Relaxed structures: W4S3Se5

The amount of As in W4S3Se5 was varied, by putting it in place of one S atom (site 3 of 3) in cells of 36 and 24 atoms. In each cell the atoms and the lattice relaxed.

As substituting for S (site 3 of 3) in W4S3Se5 (P3m1), 11.1% As, relaxed in r2SCAN+D3(BJ) (VASP):
{"group": "P31m", "cell": {"a": 5.644, "c": 25.559}, "sites": [["As", "1a", 0, 0, 0.949], ["S", "2b", "1/3", "2/3", 0.9427], ["S", "3c", 0, 0.3326, 0.0614], ["S", "3c", 0, 0.3336, 0.1812], ["Se", "1a", 0, 0, 0.3039], ["Se", "1a", 0, 0, 0.4354], ["Se", "1a", 0, 0, 0.8192], ["Se", "2b", "1/3", "2/3", 0.3039], ["Se", "2b", "1/3", "2/3", 0.4354], ["Se", "2b", "1/3", "2/3", 0.8172], ["Se", "3c", 0, 0.3332, 0.6925], ["Se", "3c", 0, 0.3334, 0.561], ["W", "1a", 0, 0, 0.1214], ["W", "1a", 0, 0, 0.6267], ["W", "2b", "1/3", "2/3", 0.1212], ["W", "2b", "1/3", "2/3", 0.6267], ["W", "3c", 0, 0.3333, 0.3697], ["W", "3c", 0, 0.3368, 0.8842]]}

As substituting for S (site 3 of 3) in W4S3Se5 (P3m1), 11.1% As, relaxed in rev-vdW-DF2 (VASP):
{"group": "P31m", "cell": {"a": 5.647, "c": 25.602}, "sites": [["As", "1a", 0, 0, 0.9503], ["S", "2b", "1/3", "2/3", 0.9433], ["S", "3c", 0, 0.3326, 0.061], ["S", "3c", 0, 0.3336, 0.1819], ["Se", "1a", 0, 0, 0.3031], ["Se", "1a", 0, 0, 0.4362], ["Se", "1a", 0, 0, 0.8183], ["Se", "2b", "1/3", "2/3", 0.3031], ["Se", "2b", "1/3", "2/3", 0.4362], ["Se", "2b", "1/3", "2/3", 0.8163], ["Se", "3c", 0, 0.3332, 0.6932], ["Se", "3c", 0, 0.3334, 0.5601], ["W", "1a", 0, 0, 0.1216], ["W", "1a", 0, 0, 0.6266], ["W", "2b", "1/3", "2/3", 0.1214], ["W", "2b", "1/3", "2/3", 0.6267], ["W", "3c", 0, 0.3333, 0.3696], ["W", "3c", 0, 0.3365, 0.8841]]}

As substituting for S (site 3 of 3) in W4S3Se5 (P3m1), 16.7% As, relaxed in r2SCAN+D3(BJ) (VASP):
24
Lattice="-1.6259 2.8162 0 -1.6259 -2.8162 0 0 0 51.3845" pbc="T T T"
As -1.626 -0.939 1.317
W 0 0 3.057
Se -1.626 -0.939 4.754
Se 0 0 7.961
W -1.626 -0.939 9.645
Se 0 0 11.328
Se -1.626 -0.939 14.533
W 0 0 16.216
Se -1.626 -0.939 17.899
S 0 0 21.031
W -1.626 -0.939 22.565
S 0 0 24.098
S -1.626 -0.939 27.162
W 0 0 28.683
Se -1.626 -0.939 30.375
Se 0 0 33.591
W -1.626 -0.939 35.274
Se 0 0 36.957
Se -1.626 -0.939 40.168
W 0 0 41.851
Se -1.626 -0.939 43.534
S 0 0 46.671
W -1.626 -0.939 48.205
S 0 0 49.74

As substituting for S (site 3 of 3) in W4S3Se5 (P3m1), 16.7% As, relaxed in rev-vdW-DF2 (VASP):
24
Lattice="-1.6271 2.8182 0 -1.6271 -2.8182 0 0 0 51.4473" pbc="T T T"
As -1.627 -0.939 1.29
W 0 0 3.057
Se -1.627 -0.939 4.777
Se 0 0 7.95
W -1.627 -0.939 9.657
Se 0 0 11.363
Se -1.627 -0.939 14.537
W 0 0 16.242
Se -1.627 -0.939 17.947
S 0 0 21.046
W -1.627 -0.939 22.595
S 0 0 24.143
S -1.627 -0.939 27.175
W 0 0 28.711
Se -1.627 -0.939 30.426
Se 0 0 33.609
W -1.627 -0.939 35.314
Se 0 0 37.02
Se -1.627 -0.939 40.199
W 0 0 41.904
Se -1.627 -0.939 43.61
S 0 0 46.716
W -1.627 -0.939 48.265
S 0 0 49.816
